Relaxed structures: Ge3SiC2

In Ge3SiC2 at 0.5 GPa, every Ge atom was replaced by Sn or Pb. Each began in the structure of Ge3SiC2, and the atoms and the lattice relaxed at 0.5 GPa within its symmetry.

Ge3SiC2 (P3m1), at 0.5 GPa, relaxed in r2SCAN:
{"group": "P3m1", "cell": {"a": 3.048, "c": 11.523}, "sites": [["C", "1c", "2/3", "1/3", 0.7221], ["C", "1c", "2/3", "1/3", 0.852], ["Ge", "1a", 0, 0, 0.148], ["Ge", "1a", 0, 0, 0.9299], ["Ge", "1b", "1/3", "2/3", 0.4424], ["Si", "1b", "1/3", "2/3", 0.6557]]}

Ge3SiC2 (P3m1), at 0.5 GPa, relaxed in PBEsol:
{"group": "P3m1", "cell": {"a": 3.03, "c": 11.255}, "sites": [["C", "1c", "2/3", "1/3", 0.7209], ["C", "1c", "2/3", "1/3", 0.8525], ["Ge", "1a", 0, 0, 0.1585], ["Ge", "1a", 0, 0, 0.9342], ["Ge", "1b", "1/3", "2/3", 0.4326], ["Si", "1b", "1/3", "2/3", 0.6514]]}

Sn3SiC2 (P3m1), at 0.5 GPa, relaxed in r2SCAN:
{"group": "P3m1", "cell": {"a": 3.258, "c": 12.354}, "sites": [["C", "1c", "2/3", "1/3", 0.7179], ["C", "1c", "2/3", "1/3", 0.8384], ["Si", "1b", "1/3", "2/3", 0.6596], ["Sn", "1a", 0, 0, 0.1632], ["Sn", "1a", 0, 0, 0.9272], ["Sn", "1b", "1/3", "2/3", 0.4437]]}

Sn3SiC2 (P3m1), at 0.5 GPa, relaxed in PBEsol:
{"group": "P3m1", "cell": {"a": 3.233, "c": 12.087}, "sites": [["C", "1c", "2/3", "1/3", 0.7158], ["C", "1c", "2/3", "1/3", 0.8377], ["Si", "1b", "1/3", "2/3", 0.6558], ["Sn", "1a", 0, 0, 0.1736], ["Sn", "1a", 0, 0, 0.9314], ["Sn", "1b", "1/3", "2/3", 0.4358]]}

Pb3SiC2 (P3m1), at 0.5 GPa, relaxed in r2SCAN:
{"group": "P3m1", "cell": {"a": 3.335, "c": 12.718}, "sites": [["C", "1c", "2/3", "1/3", 0.7143], ["C", "1c", "2/3", "1/3", 0.8274], ["Pb", "1a", 0, 0, 0.1819], ["Pb", "1a", 0, 0, 0.9308], ["Pb", "1b", "1/3", "2/3", 0.4393], ["Si", "1b", "1/3", "2/3", 0.6563]]}

Pb3SiC2 (P3m1), at 0.5 GPa, relaxed in PBEsol:
{"group": "P3m1", "cell": {"a": 3.306, "c": 12.57}, "sites": [["C", "1c", "2/3", "1/3", 0.7129], ["C", "1c", "2/3", "1/3", 0.8267], ["Pb", "1a", 0, 0, 0.1875], ["Pb", "1a", 0, 0, 0.9335], ["Pb", "1b", "1/3", "2/3", 0.4352], ["Si", "1b", "1/3", "2/3", 0.6541]]}
